Relaxed structures from a DFT study of Sn on Y's site in Y3Al5O12 (Ia-3d)

They can include metastable forms and reference structures, such as a clean host or a free molecule. Learned potentials proposed many of the starting structures, and made any amorphous part.

A periodic cell (Al20O48SnY11, charge +1), relaxed in r2SCAN:
80
Lattice="6.0052 6.0052 -6.0052 6.0052 6.0052 6.0052 6.0052 -6.0052 -6.0052" pbc="T T T"
O 11.782 0.576 -10.165
Al 10.544 -0.002 -9.011
Al 9.02 2.996 -9.004
O 13.218 2.34 -8.63
O 9.407 1.203 -8.407
Al 12.005 2.989 -7.502
O 8.414 3.37 -7.218
O 7.785 -0.368 -6.615
O 6.614 -4.22 -6.374
O 11.411 1.776 -6.37
O 12.608 4.214 -6.376
Al 9.007 -1.498 -6.009
Y 9.005 1.496 -6.009
Al 9.015 4.498 -5.994
Y 15.015 4.509 -6.006
Al 12 5.999 -6.002
O 6.602 1.791 -5.64
O 10.24 -0.371 -5.43
O 13.79 6.373 -5.404
O 7.802 5.624 -5.34
O 8.407 -2.639 -4.793
O 14.419 2.634 -4.799
O 9.612 3.365 -4.784
Y 6.022 -2.977 -4.516
Al 6 3.016 -4.514
Y 12.015 3.006 -4.503
O 6.369 -0.61 -4.226
O 12.393 0.6 -4.225
O 11.613 5.401 -4.21
O 8.629 1.216 -3.606
O 15.413 4.8 -3.611
O 9.235 7.156 -3.579
O 4.807 2.398 -3.37
O 7.214 3.668 -3.388
O 13.235 8.401 -3.37
Al 8.988 -2.995 -2.996
Y 4.504 0 -3.006
Al 7.496 0 -3.007
Y 10.512 -0.003 -3.003
Al 3.018 3.007 -3.012
Al 8.993 2.994 -3.015
Sn 7.503 5.993 -2.997
Al 10.478 6.004 -3.005
Y 13.513 6.001 -3.009
O 4.804 -2.401 -2.641
O 10.783 2.423 -2.635
O 13.238 3.605 -2.638
O 8.628 -1.216 -2.405
O 2.64 1.22 -2.398
O 9.245 4.846 -2.43
O 6.371 0.609 -1.785
O 5.768 5.426 -1.846
O 11.614 6.61 -1.802
Y 6.022 2.981 -1.498
Al 12.015 3.002 -1.508
Y 12.012 9.009 -1.505
O 8.407 2.634 -1.22
O 3.628 3.389 -1.222
O 9.61 8.645 -1.229
O 7.802 6.39 -0.676
O 4.207 -0.366 -0.607
O 10.241 0.372 -0.577
O 11.386 4.221 -0.391
Al 0.02 -0.011 -0.012
Y 2.992 1.504 -0.03
Al 9.008 1.497 -0.001
Y 8.992 4.5 0.019
Al 6.024 6.013 0.004
Al 12.001 6.009 -0.009
Al 9.017 7.513 -0.017
O 5.381 1.783 0.385
O 6.611 4.217 0.365
O 11.411 10.234 0.36
O 10.211 6.368 0.6
O 9.635 2.617 1.217
Al 6.009 3 1.504
O 8.646 4.783 2.389
O 4.775 3.576 2.629
Al 7.521 6.004 2.997
O 6.389 5.406 4.215

A periodic cell (Al20O48SnY11, charge -1), relaxed in r2SCAN:
80
Lattice="6.0052 6.0052 -6.0052 6.0052 6.0052 6.0052 6.0052 -6.0052 -6.0052" pbc="T T T"
O 11.535 0.658 -10.292
Al 9.01 -2.999 -9.008
Al 10.517 0.004 -9.014
O 13.247 2.535 -8.641
O 9.377 1.222 -8.414
Al 12.014 3.031 -7.506
O 8.412 3.36 -7.234
O 7.811 -0.368 -6.62
O 6.614 -4.207 -6.39
O 11.412 1.799 -6.388
O 12.625 4.23 -6.363
Al 9.026 -1.501 -6.02
Al 6.02 -0.002 -6.011
Y 9.02 1.503 -6.009
Al 9.023 4.502 -6.035
Y 15.024 4.511 -6.011
O 6.621 1.784 -5.657
O 7.79 5.639 -5.541
O 10.224 -0.366 -5.388
O 13.816 6.38 -5.401
O 8.414 -2.619 -4.803
O 14.416 2.653 -4.788
O 9.624 3.385 -4.802
Y 6.017 -3.014 -4.499
Al 6.009 2.982 -4.515
Y 12.016 3.006 -4.507
O 6.391 -0.587 -4.221
O 12.369 0.62 -4.209
O 11.658 5.412 -4.225
O 9.503 7.29 -3.666
O 8.663 1.208 -3.624
O 15.382 4.791 -3.605
O 4.785 2.399 -3.383
O 7.241 3.485 -3.381
O 13.223 8.402 -3.378
Y 4.514 0.004 -3.007
Al 7.526 0.004 -3.008
Y 10.517 0.004 -3.007
Al 9.026 2.999 -3.001
Sn 7.511 6.006 -3.007
Al 10.516 6.009 -3.008
Y 13.52 6.009 -3.008
O 4.784 -2.39 -2.633
O 10.811 2.382 -2.638
O 13.224 3.615 -2.635
O 8.665 -1.198 -2.391
O 2.635 1.217 -2.419
O 9.504 4.729 -2.35
O 6.39 0.595 -1.795
O 11.658 6.606 -1.789
O 5.533 5.354 -1.733
Y 6.018 3.02 -1.515
Al 12.008 3.016 -1.503
Y 12.015 9.012 -1.509
O 8.414 2.627 -1.213
O 3.596 3.352 -1.22
O 9.626 8.634 -1.213
O 4.242 -0.371 -0.614
O 10.223 0.374 -0.631
O 7.789 6.378 -0.476
O 11.435 4.22 -0.349
Al 6.021 0.009 -0.005
Al 12.011 0.011 -0.016
Y 3.008 1.496 0.01
Al 9.026 1.508 0.004
Y 9.012 4.515 -0.02
Al 6.005 6.002 0.006
Al 9.022 7.516 0.019
O 5.43 1.791 0.34
O 6.613 4.214 0.375
O 11.41 10.219 0.371
O 10.246 6.383 0.603
O 9.599 2.66 1.21
Al 6.003 2.996 1.494
O 8.64 4.795 2.406
O 4.806 3.632 2.628
Al 3.02 3.016 2.991
Al 9.011 3.006 2.992
Al 7.504 6.009 2.997
O 6.366 5.392 4.2

A periodic cell (Al20O48SnY11, atomic moments summing to 0.9 μB), relaxed in r2SCAN:
80
Lattice="6.0052 6.0052 -6.0052 6.0052 6.0052 6.0052 6.0052 -6.0052 -6.0052" pbc="T T T"
O 11.653 0.622 -10.233
Al 10.527 0.004 -9.013
O 13.241 2.442 -8.634
O 9.391 1.216 -8.41
Al 12.013 3.013 -7.504
O 8.415 3.367 -7.229
O 7.801 -0.366 -6.617
O 6.617 -4.211 -6.385
O 11.413 1.791 -6.38
O 12.62 4.225 -6.371
Al 9.019 -1.497 -6.015
Y 9.019 1.502 -6.01
Al 9.023 4.501 -6.017
Y 15.023 4.511 -6.011
O 6.615 1.788 -5.65
O 10.236 -0.367 -5.41
O 7.795 5.631 -5.446
O 13.806 6.379 -5.404
O 8.413 -2.624 -4.798
O 14.421 2.645 -4.792
O 9.623 3.377 -4.795
Y 6.023 -2.994 -4.506
Al 6.008 3 -4.517
Y 12.016 3.005 -4.507
O 6.386 -0.598 -4.225
O 12.385 0.612 -4.217
O 11.644 5.406 -4.22
O 8.65 1.214 -3.617
O 15.397 4.797 -3.611
O 9.381 7.228 -3.626
O 4.798 2.399 -3.379
O 7.235 3.573 -3.386
O 13.235 8.405 -3.377
Al 3.015 -3.003 -3.008
Al 9.013 -2.99 -3.005
Y 4.514 0.004 -3.008
Al 7.515 0.004 -3.008
Y 10.517 0.004 -3.008
Al 3.015 3.01 -3.008
Al 9.013 2.999 -3.011
Sn 7.51 6.009 -3.008
Al 10.508 6.009 -3.008
Y 13.521 6.009 -3.008
O 4.797 -2.392 -2.637
O 10.8 2.407 -2.637
O 13.235 3.613 -2.639
O 8.651 -1.205 -2.399
O 2.64 1.221 -2.407
O 9.381 4.791 -2.389
O 6.385 0.605 -1.791
O 5.648 5.39 -1.788
O 11.644 6.611 -1.796
Y 6.022 3 -1.508
Al 12.017 3.01 -1.508
Y 12.016 9.012 -1.51
O 8.413 2.633 -1.218
O 3.617 3.376 -1.223
O 9.623 8.641 -1.221
O 4.228 -0.366 -0.612
O 10.236 0.375 -0.606
O 7.796 6.386 -0.57
O 11.414 4.223 -0.375
Al 6.011 0.004 -0.002
Y 3.002 1.505 -0.011
Al 9.019 1.505 -0.002
Y 9.007 4.508 0.002
Al 6.017 6.012 0.003
Al 12.016 6.009 -0.009
Al 9.023 7.517 0.001
O 5.408 1.789 0.365
O 6.617 4.219 0.369
O 11.412 10.226 0.364
O 10.233 6.379 0.602
O 9.622 2.636 1.212
Al 6.012 3.003 1.497
O 8.645 4.792 2.397
O 4.795 3.607 2.627
Al 7.515 6.009 2.997
O 6.38 5.4 4.207
Al 6.017 6.006 5.991

A periodic cell (Al40O96SnY23, charge +1), relaxed in r2SCAN:
160
Lattice="0 0 -12.0104 0 12.0104 0 12.0104 0 0" pbc="T T T"
Al 9.002 1.498 -11.999
Al 3.003 4.502 -12.001
Al 6.005 6.003 -12.008
Al 3.008 10.5 -12
O 5.376 1.776 -11.622
O 6.608 4.212 -11.634
O 0.607 7.797 -11.635
O 11.41 10.231 -11.647
O 7.783 0.365 -11.398
O 4.216 5.634 -11.39
O 10.226 6.371 -11.405
O 1.796 11.624 -11.346
O 9.637 2.614 -10.784
O 2.395 3.36 -10.787
O 8.414 8.643 -10.795
O 3.604 9.37 -10.788
Y 0.012 3.031 -10.51
Al 6.01 2.992 -10.506
Y 6.009 9.001 -10.511
Al 12.006 9.019 -10.517
O 11.776 0.575 -10.161
O 0.37 5.395 -10.224
O 6.369 6.616 -10.215
O 5.607 11.405 -10.214
O 3.237 1.154 -9.583
O 8.643 4.787 -9.612
O 2.62 7.229 -9.604
O 9.406 10.805 -9.613
O 7.23 2.39 -9.373
O 4.773 3.561 -9.378
O 10.809 8.404 -9.376
O 1.207 9.678 -9.393
Al 4.477 0 -9.008
Y 7.506 0 -9.008
Al 10.535 0 -9.007
Al 2.983 3.011 -8.994
Al 9.017 3.002 -9.004
Al 1.494 6.006 -9.008
Y 4.5 6.005 -9.007
Al 7.51 6.005 -9.007
Y 10.509 6.004 -9.009
Al 2.985 9 -9.021
Al 9.017 9.009 -9.011
Sn 1.502 12.009 -9.008
O 1.206 2.339 -8.622
O 10.808 3.608 -8.639
O 4.774 8.449 -8.637
O 7.23 9.621 -8.642
O 9.405 1.206 -8.403
O 2.62 4.784 -8.411
O 8.644 7.223 -8.402
O 3.24 10.855 -8.432
O 11.773 11.434 -7.852
O 5.607 0.605 -7.802
O 6.369 5.395 -7.8
O 0.369 6.617 -7.792
Y 6.008 3.009 -7.504
Al 12.005 2.993 -7.498
Y 0.014 8.982 -7.505
Al 6.01 9.019 -7.509
O 3.603 2.64 -7.228
O 8.413 3.367 -7.22
O 2.395 8.651 -7.229
O 9.636 9.396 -7.231
O 1.795 0.385 -6.675
O 10.225 5.64 -6.61
O 4.216 6.378 -6.625
O 7.783 11.645 -6.618
O 11.409 1.78 -6.368
O 0.606 4.215 -6.379
O 6.608 7.799 -6.382
O 5.376 10.234 -6.392
Al 0.017 0.014 -5.998
Al 5.995 0.004 -6.006
Al 3.007 1.51 -6.016
Y 9.003 1.503 -5.999
Y 3.002 4.508 -5.996
Al 9.012 4.506 -6.003
Al -0.001 6.004 -6.003
Al 6.004 6.007 -6.007
Al 3.003 7.509 -6.014
Y 9.007 7.511 -6.003
Y 2.988 10.508 -5.978
Al 9.002 10.512 -6.015
O 6.599 1.788 -5.641
O 5.396 4.22 -5.636
O 11.408 7.799 -5.637
O 0.607 10.232 -5.648
O 4.203 0.369 -5.4
O 7.793 5.639 -5.406
O 1.788 6.378 -5.408
O 10.239 11.64 -5.446
O 2.396 2.628 -4.794
O 9.615 3.372 -4.788
O 3.604 8.64 -4.796
O 8.405 9.385 -4.795
Y 0 3.011 -4.5
Al 6.001 3.005 -4.502
Y 6.006 9.007 -4.507
Al 12.009 9.018 -4.506
O 0.383 0.597 -4.226
O 11.643 5.4 -4.217
O 5.634 6.612 -4.22
O 6.369 11.406 -4.22
O 8.644 1.208 -3.613
O 3.369 4.79 -3.608
O 9.378 7.223 -3.609
O 2.633 10.795 -3.614
O 4.786 2.398 -3.368
O 7.219 3.601 -3.368
O 1.214 8.41 -3.375
O 10.796 9.628 -3.374
Al 1.508 0 -3.003
Y 4.503 0.002 -3
Al 7.503 0 -3.002
Y 10.512 0 -3.002
Al 3.002 3.005 -3.004
Al 9.008 3.001 -3
Y 1.5 6.004 -3.002
Al 4.503 6.006 -3.002
Y 7.506 6.006 -3.003
Al 10.509 6.005 -3.002
Al 3.002 9.006 -3.002
Al 9.008 9.01 -3.004
O 10.797 2.383 -2.63
O 1.214 3.6 -2.631
O 7.22 8.409 -2.636
O 4.787 9.613 -2.637
O 2.632 1.216 -2.391
O 9.378 4.788 -2.396
O 3.368 7.221 -2.398
O 8.643 10.803 -2.391
O 6.369 0.605 -1.784
O 5.634 5.398 -1.785
O 11.644 6.611 -1.787
O 0.382 11.414 -1.781
Al -0.001 2.993 -1.499
Y 6.003 3.002 -1.497
Y 0 8.999 -1.505
Al 6.001 9.006 -1.503
O 8.405 2.626 -1.209
O 3.604 3.372 -1.209
O 9.616 8.638 -1.217
O 2.396 9.382 -1.212
O 10.239 0.371 -0.557
O 1.788 5.633 -0.598
O 7.793 6.37 -0.599
O 4.204 11.641 -0.604
O 0.607 1.779 -0.356
O 11.409 4.212 -0.369
O 5.397 7.79 -0.369
O 6.599 10.222 -0.364
Y 2.989 1.502 -0.028
Y 9.01 4.499 0.001
Al 0 6.007 -0.002
Y 3.002 7.503 -0.009
Al 9.012 7.504 -0.002
Y 9.004 10.507 -0.006
Al 0.019 11.997 -0.008
Al 5.995 12.007 0.001

A periodic cell (Al40O96SnY23, charge -1), relaxed in r2SCAN:
160
Lattice="0 0 -12.0104 0 12.0104 0 12.0104 0 0" pbc="T T T"
Y 3.001 1.495 -11.989
Y 9.007 4.508 -12.009
Y 3.001 7.504 -12.005
Al 9.003 7.508 -12.009
Y 9.013 10.511 -12.004
O 5.424 1.795 -11.66
O 0.598 7.784 -11.659
O 6.612 4.221 -11.646
O 11.399 10.214 -11.636
O 1.776 11.64 -11.544
O 7.802 0.371 -11.41
O 4.223 5.635 -11.422
O 10.219 6.378 -11.406
O 9.59 2.652 -10.803
O 2.403 3.385 -10.804
O 8.394 8.636 -10.795
O 3.615 9.383 -10.804
Y 0.003 2.983 -10.502
Al 5.999 3.008 -10.511
Y 6.001 9.015 -10.508
Al 12.001 8.984 -10.513
O 11.523 0.649 -10.288
O 0.37 5.412 -10.223
O 6.38 6.607 -10.23
O 5.652 11.408 -10.229
O 3.493 1.281 -9.658
O 8.633 4.794 -9.614
O 2.659 7.2 -9.628
O 9.362 10.79 -9.611
O 7.212 2.402 -9.379
O 4.804 3.644 -9.374
O 10.776 8.399 -9.378
O 1.227 9.476 -9.379
Sn 1.5 -0.001 -9.008
Al 4.51 0 -9.008
Y 7.507 0 -9.009
Al 10.504 0 -9.008
Al 3.014 3.013 -9.013
Al 9 3.004 -9.012
Al 1.511 6.005 -9.008
Y 4.513 6.006 -9.008
Al 7.503 6.006 -9.008
Y 10.509 6.005 -9.008
Al 3.014 8.998 -9.003
Al 9 9.007 -9.004
O 1.227 2.536 -8.637
O 10.776 3.612 -8.637
O 4.804 8.367 -8.641
O 7.212 9.609 -8.638
O 9.362 1.221 -8.406
O 2.659 4.811 -8.387
O 8.633 7.217 -8.402
O 3.492 10.73 -8.358
O 5.652 0.603 -7.787
O 6.38 5.404 -7.786
O 0.37 6.599 -7.793
O 11.524 11.362 -7.729
Y 6.001 2.996 -7.508
Al 12.002 3.027 -7.503
Y 0.003 9.028 -7.513
Al 5.999 9.004 -7.505
O 3.615 2.628 -7.212
O 8.394 3.375 -7.221
O 2.402 8.626 -7.212
O 9.59 9.359 -7.213
O 10.219 5.633 -6.61
O 4.223 6.376 -6.593
O 7.802 11.64 -6.607
O 1.776 0.37 -6.472
O 11.399 1.796 -6.38
O 0.597 4.227 -6.356
O 6.612 7.79 -6.37
O 5.424 10.215 -6.356
Al 3.012 1.505 -5.982
Y 9.012 1.5 -6.013
Y 3.002 4.506 -6.011
Al 9.003 4.502 -6.007
Al 0 6.008 -6.005
Al 6.007 6.005 -6.003
Al 3.006 7.508 -5.994
Y 9.007 7.503 -6.007
Y 3.001 10.515 -6.026
Al 9.015 10.507 -6.001
Al 6.014 12.007 -6.004
Al 12.001 12.005 -5.995
O 6.62 1.788 -5.633
O 5.404 4.216 -5.635
O 11.402 7.786 -5.64
O 0.601 10.214 -5.623
O 4.238 0.371 -5.396
O 7.792 5.633 -5.396
O 1.789 6.376 -5.393
O 10.21 11.644 -5.365
O 2.406 2.651 -4.781
O 9.61 3.373 -4.792
O 3.612 8.643 -4.784
O 8.402 9.373 -4.787
Y 0.002 2.997 -4.502
Al 6.011 3.001 -4.506
Y 6.007 9.01 -4.501
Al 12.007 8.997 -4.505
O 0.345 0.621 -4.198
O 11.639 5.404 -4.216
O 5.64 6.61 -4.215
O 6.381 11.405 -4.214
O 8.634 1.222 -3.604
O 3.376 4.792 -3.604
O 9.374 7.218 -3.608
O 2.633 10.796 -3.596
O 4.795 2.398 -3.375
O 7.222 3.613 -3.375
O 1.214 8.395 -3.374
O 10.791 9.596 -3.373
Al 1.492 0 -3.003
Y 4.505 0.001 -3.002
Al 7.511 0.001 -3.003
Y 10.501 0.001 -3.002
Al 3.004 3.003 -3
Al 9.007 3.005 -3.003
Y 1.502 6.005 -3.003
Al 4.507 6.005 -3.003
Y 7.508 6.005 -3.003
Al 10.508 6.006 -3.003
Al 3.004 9.008 -3.006
Al 9.007 9.006 -3.002
O 10.791 2.415 -2.633
O 1.214 3.615 -2.632
O 7.222 8.398 -2.631
O 4.795 9.613 -2.63
O 2.633 1.215 -2.409
O 9.375 4.794 -2.398
O 3.376 7.218 -2.402
O 8.634 10.789 -2.401
O 6.381 0.606 -1.791
O 5.64 5.4 -1.79
O 11.639 6.607 -1.79
O 0.345 11.39 -1.808
Y 6.007 3.001 -1.505
Al 12.008 3.014 -1.5
Y 0.002 9.014 -1.504
Al 6.011 9.009 -1.5
O 8.403 2.638 -1.218
O 3.612 3.368 -1.222
O 9.61 8.638 -1.214
O 2.406 9.359 -1.224
O 10.21 0.367 -0.641
O 1.79 5.635 -0.613
O 7.792 6.377 -0.61
O 4.238 11.64 -0.609
O 0.601 1.796 -0.382
O 11.402 4.224 -0.365
O 5.404 7.794 -0.371
O 6.62 10.223 -0.372
Al 6.014 0.004 -0.001
Al 12.001 0.006 -0.011
Al 9.015 1.504 -0.005
Al 3.006 4.503 -0.011
Al 0 6.003 0
Al 6.007 6.006 -0.002
Al 3.012 10.506 -0.024

A periodic cell (Al40O96SnY23, atomic moments summing to 0.9 μB), relaxed in r2SCAN:
160
Lattice="0 0 -12.0104 0 12.0104 0 12.0104 0 0" pbc="T T T"
Al 9.006 1.502 -12.009
Y 9.011 4.502 -12.008
O 5.4 1.786 -11.638
O 6.611 4.217 -11.641
O 0.601 7.792 -11.648
O 11.401 10.222 -11.639
O 7.793 0.366 -11.404
O 4.219 5.634 -11.408
O 10.222 6.375 -11.405
O 1.781 11.633 -11.443
O 9.613 2.63 -10.793
O 2.398 3.373 -10.795
O 8.402 8.639 -10.796
O 3.612 9.377 -10.797
Y 0.008 3.009 -10.51
Al 6.007 3.002 -10.509
Y 6.005 9.006 -10.512
Al 12.004 9.001 -10.513
O 11.646 0.613 -10.225
O 0.37 5.404 -10.222
O 6.374 6.61 -10.223
O 5.633 11.406 -10.221
O 3.371 1.22 -9.624
O 8.639 4.791 -9.612
O 2.641 7.214 -9.617
O 9.379 10.797 -9.612
O 7.22 2.396 -9.375
O 4.79 3.602 -9.376
O 10.792 8.401 -9.376
O 1.22 9.575 -9.385
Al 4.497 0 -9.008
Y 7.505 -0.001 -9.008
Al 10.514 0 -9.008
Al 2.998 3.011 -9.003
Al 9.008 3.003 -9.008
Al 1.504 6.005 -9.008
Y 4.504 6.005 -9.007
Al 7.506 6.005 -9.008
Y 10.51 6.006 -9.007
Al 2.999 8.999 -9.013
Al 9.008 9.007 -9.008
Sn 1.508 12.007 -9.007
O 1.219 2.436 -8.632
O 10.793 3.609 -8.639
O 4.79 8.408 -8.639
O 7.22 9.614 -8.641
O 9.379 1.214 -8.404
O 2.64 4.796 -8.398
O 8.638 7.219 -8.402
O 3.371 10.79 -8.392
O 5.633 0.604 -7.794
O 6.374 5.401 -7.792
O 0.37 6.608 -7.792
O 11.645 11.398 -7.791
Y 6.005 3.004 -7.503
Al 12.004 3.009 -7.502
Y 0.01 9.004 -7.509
Al 6.007 9.009 -7.506
O 3.612 2.633 -7.219
O 8.403 3.371 -7.22
O 2.399 8.637 -7.219
O 9.614 9.38 -7.222
O 1.781 0.378 -6.572
O 10.223 5.636 -6.61
O 4.219 6.376 -6.607
O 7.793 11.643 -6.612
O 11.4 1.789 -6.376
O 0.601 4.219 -6.368
O 6.611 7.793 -6.374
O 5.4 10.224 -6.376
Al 0.004 0.005 -5.996
Al 6.004 0 -6.004
Al 3.009 1.506 -5.999
Y 9.006 1.505 -6.002
Y 3 4.506 -6.004
Al 9.007 4.504 -6.005
Al 0 6.005 -6.004
Al 6.005 6.005 -6.004
Al 3.004 7.509 -6.003
Y 9.009 7.508 -6.006
Y 2.993 10.513 -6.003
Al 9.006 10.508 -6.006
O 6.61 1.788 -5.637
O 5.4 4.218 -5.635
O 11.405 7.791 -5.638
O 0.604 10.223 -5.636
O 4.22 0.37 -5.398
O 7.793 5.637 -5.401
O 1.789 6.376 -5.399
O 10.223 11.643 -5.406
O 2.401 2.64 -4.788
O 9.612 3.373 -4.789
O 3.607 8.642 -4.788
O 8.402 9.377 -4.79
Y 0.003 3.003 -4.5
Al 6.006 3.003 -4.503
Y 6.003 9.009 -4.504
Al 12.008 9.006 -4.506
O 0.362 0.61 -4.212
O 11.64 5.401 -4.216
O 5.637 6.61 -4.217
O 6.375 11.405 -4.217
O 8.64 1.214 -3.607
O 3.372 4.791 -3.606
O 9.375 7.219 -3.608
O 2.633 10.796 -3.605
O 4.79 2.398 -3.371
O 7.22 3.607 -3.371
O 1.214 8.402 -3.375
O 10.794 9.611 -3.374
Al 1.497 0 -3.003
Y 4.505 0.001 -3.001
Al 7.507 0 -3.002
Y 10.511 0 -3.002
Al 3.002 3.003 -3.003
Al 9.008 3.003 -3.002
Y 1.501 6.004 -3.003
Al 4.505 6.005 -3.002
Y 7.505 6.005 -3.003
Al 10.508 6.005 -3.002
Al 3.002 9.007 -3.002
Al 9.008 9.007 -3.003
O 10.794 2.4 -2.63
O 1.214 3.608 -2.63
O 7.221 8.403 -2.634
O 4.79 9.613 -2.633
O 2.632 1.214 -2.4
O 9.375 4.791 -2.397
O 3.372 7.219 -2.399
O 8.64 10.796 -2.398
O 6.376 0.605 -1.787
O 5.637 5.399 -1.788
O 11.641 6.609 -1.789
O 0.362 11.401 -1.793
Y 6.003 3.001 -1.5
Al 12.009 3.005 -1.498
Y 0.003 9.008 -1.504
Al 6.005 9.007 -1.502
O 8.402 2.633 -1.214
O 3.607 3.369 -1.217
O 9.613 8.638 -1.216
O 2.401 9.37 -1.216
O 10.223 0.368 -0.598
O 1.789 5.634 -0.606
O 7.793 6.373 -0.604
O 4.221 11.641 -0.606
O 0.604 1.788 -0.369
O 11.405 4.221 -0.367
O 5.4 7.792 -0.37
O 6.61 10.222 -0.368
Al 6.005 0 0
Y 2.994 1.498 -0.003
Al 3.004 4.501 -0.002
Al 0.001 6.006 -0.001
Al 6.005 6.005 0
Y 2.999 7.504 -0.001
Al 9.007 7.506 0
Al 3.008 10.504 -0.006
Y 9.007 10.505 -0.003
Al 0.004 12.005 -0.009

A periodic cell (Al20O48SnY11, charge +1), relaxed in HSE06:
80
Lattice="6.0052 6.0052 -6.0052 6.0052 6.0052 6.0052 6.0052 -6.0052 -6.0052" pbc="T T T"
O 11.791 0.569 -10.158
Al 10.541 -0.001 -9.011
Al 9.02 2.998 -9.006
Al 14.994 3.011 -8.997
O 13.214 2.345 -8.631
O 9.403 1.201 -8.408
Al 12.003 2.99 -7.502
O 8.414 3.365 -7.216
O 7.789 -0.365 -6.612
O 6.61 -4.218 -6.367
O 11.409 1.782 -6.365
O 12.607 4.21 -6.372
Al 9.006 -1.502 -6.009
Y 9.006 1.498 -6.011
Al 9.018 4.494 -5.996
Y 15.013 4.506 -6.005
Al 6.027 5.99 -6.017
Al 12.001 5.999 -6.004
O 6.602 1.794 -5.644
O 10.236 -0.37 -5.436
O 13.794 6.369 -5.404
O 7.808 5.623 -5.348
O 8.407 -2.644 -4.793
O 14.42 2.637 -4.801
O 9.613 3.358 -4.788
Y 6.022 -2.975 -4.51
Al 5.998 3.016 -4.515
Y 12.015 3.004 -4.504
O 6.369 -0.609 -4.221
O 12.386 0.6 -4.219
O 11.618 5.402 -4.208
O 8.635 1.212 -3.608
O 15.409 4.802 -3.609
O 9.231 7.152 -3.575
O 4.807 2.399 -3.367
O 7.208 3.667 -3.385
O 13.232 8.403 -3.37
Y 4.504 -0.001 -3.005
Al 7.499 0 -3.005
Y 10.51 -0.002 -3.006
Al 3.015 3.006 -3.011
Al 8.991 2.993 -3.019
Sn 7.509 6.001 -3.004
Al 10.48 6.004 -3.005
Y 13.514 6.004 -3.005
O 4.806 -2.399 -2.644
O 10.786 2.428 -2.637
O 13.232 3.606 -2.641
O 8.636 -1.211 -2.404
O 2.642 1.215 -2.397
O 9.235 4.853 -2.435
O 5.781 5.433 -1.855
O 6.368 0.609 -1.79
O 11.618 6.608 -1.803
Y 6.021 2.972 -1.5
Al 12.015 3.002 -1.504
Y 12.013 9.005 -1.506
O 8.407 2.642 -1.218
O 3.629 3.384 -1.22
O 9.612 8.65 -1.224
O 7.808 6.383 -0.671
O 4.204 -0.362 -0.607
O 10.238 0.369 -0.573
O 11.387 4.219 -0.386
Y 2.988 1.504 -0.032
Al 9.006 1.5 -0.002
Y 8.995 4.498 0.026
Al 6.025 6.018 0.005
Al 12.001 6.01 -0.007
Al 9.017 7.513 -0.018
O 5.381 1.785 0.38
O 6.61 4.217 0.356
O 11.409 10.228 0.354
O 10.207 6.365 0.6
O 9.634 2.619 1.214
Al 6.01 3.001 1.499
O 8.647 4.789 2.39
O 4.78 3.573 2.63
Al 7.517 6.005 2.999
O 6.38 5.404 4.211

A periodic cell (Al20O48SnY11, net moment 1 μB), relaxed in HSE06:
80
Lattice="6.0052 6.0052 -6.0052 6.0052 6.0052 6.0052 6.0052 -6.0052 -6.0052" pbc="T T T"
O 11.669 0.614 -10.223
Al 10.528 0.003 -9.013
O 13.234 2.441 -8.641
O 9.389 1.213 -8.414
Al 12.013 3.014 -7.507
O 8.418 3.364 -7.225
O 7.807 -0.362 -6.617
O 6.616 -4.209 -6.376
O 11.411 1.797 -6.376
O 12.618 4.221 -6.369
Al 9.017 -1.499 -6.014
Al 6.013 0.003 -6.012
Y 9.009 1.505 -6.014
Al 9.023 4.502 -6.017
Y 15.017 4.507 -6.008
O 6.612 1.792 -5.652
O 10.23 -0.361 -5.415
O 7.8 5.634 -5.445
O 13.812 6.375 -5.404
O 8.415 -2.632 -4.801
O 14.423 2.649 -4.796
O 9.625 3.371 -4.8
Y 6.024 -2.991 -4.511
Al 6.008 2.999 -4.514
Y 12.025 3.011 -4.507
O 6.38 -0.598 -4.218
O 12.377 0.614 -4.212
O 11.646 5.41 -4.217
O 8.659 1.208 -3.617
O 15.394 4.8 -3.607
O 9.37 7.221 -3.622
O 4.8 2.402 -3.37
O 7.23 3.572 -3.381
O 13.228 8.405 -3.374
Al 3.011 -3 -3.009
Al 9.012 -2.991 -3.004
Y 4.51 0.004 -3.009
Al 7.517 0.004 -3.008
Y 10.519 0.003 -3.007
Al 3.011 3.007 -3.007
Al 9.013 2.998 -3.012
Sn 7.521 6.006 -3.007
Al 10.506 6.009 -3.008
Y 13.518 6.008 -3.007
O 4.8 -2.395 -2.646
O 10.805 2.41 -2.641
O 13.228 3.613 -2.641
O 8.658 -1.2 -2.399
O 2.644 1.214 -2.405
O 9.37 4.796 -2.395
O 6.38 0.606 -1.797
O 5.663 5.399 -1.798
O 11.646 6.609 -1.799
Y 6.025 3.001 -1.509
Al 12.018 3.01 -1.503
Y 12.024 9.008 -1.506
O 8.415 2.64 -1.215
O 3.618 3.371 -1.219
O 9.624 8.646 -1.216
O 4.225 -0.361 -0.61
O 10.231 0.369 -0.6
O 7.799 6.384 -0.57
O 11.412 4.221 -0.369
Al 0.014 -0.001 -0.014
Al 6.013 0.005 -0.004
Y 3 1.501 -0.011
Al 9.018 1.507 -0.001
Y 9.006 4.512 -0.001
Al 6.019 6.014 0.004
Al 9.023 7.516 0.002
O 5.408 1.793 0.358
O 6.616 4.216 0.36
O 11.411 10.222 0.362
O 10.23 6.374 0.6
O 9.622 2.642 1.209
Al 6.013 3.003 1.493
O 8.649 4.798 2.394
O 4.8 3.602 2.631
Al 7.513 6.009 2.997
O 6.372 5.399 4.202
